Relaxed structures: PtHgIn

The amount of Au in PtHgIn was varied, by putting it in place of one Pt atom in cells of 24 and 12 atoms. In each cell the atoms and the lattice relaxed.

Au substituting for Pt in PtHgIn (P42/mmc), 12.5% Au, relaxed in PBEsol (VASP):
{"group": "Immm", "cell": {"a": 8.966, "b": 9.03, "c": 12.971}, "sites": [["Au", "2d", 0, 0.5, 0], ["Hg", "8m", 0.2458, 0, 0.3717], ["Hg", "8m", 0.2484, 0.5, 0.375], ["In", "8l", 0, 0.2439, 0.1271], ["In", "8l", 0, 0.251, 0.3762], ["Pt", "2a", 0, 0, 0], ["Pt", "2b", 0, 0.5, 0.5], ["Pt", "2c", 0, 0, 0.5], ["Pt", "8k", 0.25, 0.25, 0.25]]}

Au substituting for Pt in PtHgIn (P42/mmc), 25% Au, relaxed in PBEsol (VASP):
{"group": "Fmmm", "cell": {"a": 8.904, "b": 9.13, "c": 13.011}, "sites": [["Au", "4a", 0, 0, 0], ["Hg", "16n", 0.2466, 0, 0.3706], ["In", "16m", 0, 0.2448, 0.375], ["Pt", "4b", 0, 0, 0.5], ["Pt", "8f", 0.25, 0.25, 0.25]]}
